Relaxed structures: PtCoO2

Films of PtCoO2 with (11-20) faces were cut to different thicknesses. Each has the bulk's composition, and bare surfaces. Indices refer to the conventional cell of the ordered crystal (R-3m). The in-plane lattice was held at the bulk's, and all atoms relaxed.

The (11-20) surface of PtCoO2 (R-3m), 4.2 Å film, spin-polarized, relaxed in r2SCAN (VASP):
12
Lattice="6.1671 0.0004 0 -1.2937 4.7178 0 0 0 15.8075" pbc="T T F"
Co 3.084 0 6.512
O 3.636 1.765 6.496
O 1.237 2.953 6.496
Pt -0.647 2.359 6.618
Pt 0 0 7.904
O 1.85 0.588 7.904
Co 2.437 2.359 7.904
O 3.023 4.13 7.904
Pt -0.647 2.359 9.189
Co 3.084 0 9.295
O 3.636 1.765 9.311
O 1.237 2.953 9.311

The (11-20) surface of PtCoO2 (R-3m), 5.6 Å film, relaxed in r2SCAN (VASP):
16
Lattice="6.1671 0.0004 0 -1.2937 4.7178 0 0 0 17.2112" pbc="T T F"
O 3.635 1.769 6.497
O 1.239 2.949 6.497
Co 3.084 0 6.576
Pt -0.647 2.359 6.638
Pt 0 0 7.809
Co 2.437 2.359 7.824
O 1.918 0.548 7.885
O 2.956 4.17 7.885
O 3.603 1.811 9.326
O 1.271 2.907 9.326
Co 3.084 0 9.387
Pt -0.647 2.359 9.402
Pt 0 0 10.573
Co 2.437 2.359 10.635
O 1.885 0.59 10.715
O 2.988 4.128 10.715

The (11-20) surface of PtCoO2 (R-3m), 7.0 Å film, spin-polarized, relaxed in r2SCAN (VASP):
20
Lattice="6.1671 0.0004 0 -1.2937 4.7178 0 0 0 18.6149" pbc="T T F"
Co 3.084 0 6.468
O 3.644 1.779 6.494
O 1.23 2.939 6.494
Pt -0.647 2.359 6.675
Co 2.437 2.359 7.846
Pt 0 0 7.911
O 1.895 0.553 7.911
O 2.978 4.165 7.911
Co 3.084 0 9.307
O 3.58 1.825 9.307
Pt -0.647 2.359 9.307
O 1.293 2.893 9.307
Pt 0 0 10.704
O 1.895 0.553 10.704
O 2.978 4.165 10.704
Co 2.437 2.359 10.769
Pt -0.647 2.359 11.94
Co 3.084 0 12.147
O 3.644 1.779 12.121
O 1.23 2.939 12.121

The (11-20) surface of PtCoO2 (R-3m), 8.4 Å film, spin-polarized, relaxed in r2SCAN (VASP):
24
Lattice="6.1671 0.0004 0 -1.2937 4.7178 0 0 0 20.0186" pbc="T T F"
Co 3.084 0 6.465
O 3.642 1.777 6.479
O 1.232 2.941 6.479
Pt -0.647 2.359 6.651
Co 2.437 2.359 7.83
Pt 0 0 7.941
O 1.896 0.552 7.913
O 2.977 4.166 7.913
Co 3.084 0 9.299
O 3.583 1.828 9.297
Pt -0.647 2.359 9.323
O 1.29 2.89 9.297
Pt 0 0 10.696
O 1.937 0.531 10.721
Co 2.437 2.359 10.719
O 2.936 4.187 10.721
O 3.624 1.807 12.106
Pt -0.647 2.359 12.078
O 1.249 2.911 12.106
Co 3.084 0 12.189
Pt 0 0 13.368
O 1.878 0.582 13.54
O 2.995 4.136 13.54
Co 2.437 2.359 13.554
